Orthorhombic Ta4NbW5 from first principles

Ta4NbW5 was derived from Ta2Mo3 (I4/mmm) by replacing Mo by W, then replacing 16.7% of the W by Nb in an ordered pattern.

Structure relaxed by r2SCAN in our DFT code. Relaxed separately: the hybrid HSE06 (our DFT code), PBEsol (our DFT code) and the machine-learned potential PET-MAD-S 1.6.

Computing times, on virtual CPUs of a shared AMD EPYC server
Method | k-points | One run
r2SCAN (our DFT code) | 7×7×7 | 2.1 min on 1 CPU
r2SCAN (VASP) | 7×7×7 | not given
PBEsol (our DFT code) | 7×7×7 | 60 s on 1 CPU
r2SCAN+SOC (our DFT code) | 7×7×7 | 1.9 min on 2 CPUs
HSE06 (our DFT code) | 7×7×7 | 2 min on 12 CPUs
PET-MAD-S 1.6 | n/a | under 1 s on 1 CPU
One run is the wall time to compute the 10-atom cell from scratch, at fixed geometry with those k-points, plus any analysis of its bands, orbitals and charges, which differs between methods.

HSE06 tends to make a metal's bands too wide and its moments too large, so a GGA is often nearer to measurement. The density of states is a broadened average over interpolated bands, and can be 20% or more from the value at the Fermi level itself.

The crystal is orthorhombic (Cmmm). Its primitive cell in POSCAR format:
Ta4NbW5
1.0
-3.2154 3.2154 0
-3.217 -3.217 0
-1.6085 -1.6085 8.1107
Nb W Ta
1 5 4
Direct
0 0 0
0.5 0.5 0
0 0.7969 0.4061
0.5 0.2967 0.4065
0.5 0.7033 0.5935
0 0.2031 0.5939
0 0.6012 0.7976
0.5 0.1008 0.7984
0.5 0.8992 0.2016
0 0.3988 0.2024

At 0 K, PBEsol finds no imaginary vibration at the zone centre.

Property | r2SCAN | HSE06 | PBEsol | PET-MAD-S 1.6
Formation energy (eV/atom) | −0.085 | −0.085 | −0.091 | −0.068
Volume per atom (Å³) | 16.78 | 16.73 | 16.49 | 16.90
Bulk modulus (GPa) | n/a | n/a | 259 | 180
Density of states within 0.4 eV of E_F (states/eV per atom) | 0.69 | 0.60 | 0.69 | n/a

It has no band gap in r2SCAN, and the states at the Fermi level are mainly W d and Ta d. It has none in HSE06 either.